Relaxed structures: Li3AgI4

In Li3AgI4, every Ag atom was replaced by Cu or Au. Each began in the structure of Li3AgI4, and the atoms and the lattice relaxed within its symmetry.

Li3CuI4 (Amm2), relaxed in PBEsol:
{"group": "Amm2", "cell": {"a": 4.36, "b": 8.808, "c": 12.51}, "sites": [["Cu", "2b", 0.5, 0, 0.5012], ["I", "2a", 0, 0, 0.1253], ["I", "2a", 0, 0, 0.6153], ["I", "4e", 0.5, 0.2403, 0.3803], ["Li", "2b", 0.5, 0, 0.9987], ["Li", "4d", 0, 0.2493, 0.7495]]}

Li3CuI4 (Amm2), relaxed in r2SCAN:
{"group": "Amm2", "cell": {"a": 4.427, "b": 8.917, "c": 12.648}, "sites": [["Cu", "2b", 0.5, 0, 0.501], ["I", "2a", 0, 0, 0.125], ["I", "2a", 0, 0, 0.616], ["I", "4e", 0.5, 0.2414, 0.3797], ["Li", "2b", 0.5, 0, 0.9992], ["Li", "4d", 0, 0.2499, 0.7496]]}

Li3AuI4 (Amm2), relaxed in PBEsol:
{"group": "Amm2", "cell": {"a": 4.547, "b": 8.933, "c": 12.507}, "sites": [["Au", "2b", 0.5, 0, 0.5037], ["I", "2a", 0, 0, 0.1216], ["I", "2a", 0, 0, 0.6275], ["I", "4e", 0.5, 0.2479, 0.8722], ["Li", "2b", 0.5, 0, 0.0009], ["Li", "4d", 0, 0.2444, 0.2509]]}

Li3AuI4 (Amm2), relaxed in r2SCAN:
{"group": "Amm2", "cell": {"a": 4.595, "b": 9.052, "c": 12.703}, "sites": [["Au", "2b", 0.5, 0, 0.5046], ["I", "2a", 0, 0, 0.1215], ["I", "2a", 0, 0, 0.6285], ["I", "4e", 0.5, 0.248, 0.8719], ["Li", "2b", 0.5, 0, 0.0001], ["Li", "4d", 0, 0.2439, 0.2507]]}

Li3AuI4 (Amm2), held on the lattice of Li3AgI4, relaxed in HSE06:
{"group": "Amm2", "cell": {"a": 4.581, "b": 9.131, "c": 12.887}, "sites": [["Au", "2b", 0.5, 0, 0.5011], ["I", "2a", 0, 0, 0.1235], ["I", "2a", 0, 0, 0.6278], ["I", "4e", 0.5, 0.2477, 0.8733], ["Li", "2b", 0.5, 0, 0.0007], ["Li", "4d", 0, 0.2455, 0.2502]]}

Li3AuI4 (Amm2), held on the lattice of Li3AgI4, relaxed in PBEsol:
{"group": "Amm2", "cell": {"a": 4.523, "b": 8.986, "c": 12.656}, "sites": [["Au", "2b", 0.5, 0, 0.5026], ["I", "2a", 0, 0, 0.1225], ["I", "2a", 0, 0, 0.6274], ["I", "4e", 0.5, 0.2486, 0.8733], ["Li", "2b", 0.5, 0, 0.0004], ["Li", "4d", 0, 0.2447, 0.2503]]}

Li3AuI4 (Amm2), held on the lattice of Li3AgI4, relaxed in r2SCAN:
{"group": "Amm2", "cell": {"a": 4.576, "b": 9.121, "c": 12.868}, "sites": [["Au", "2b", 0.5, 0, 0.5029], ["I", "2a", 0, 0, 0.1226], ["I", "2a", 0, 0, 0.6281], ["I", "4e", 0.5, 0.2485, 0.8731], ["Li", "2b", 0.5, 0, 0.9999], ["Li", "4d", 0, 0.2444, 0.2501]]}
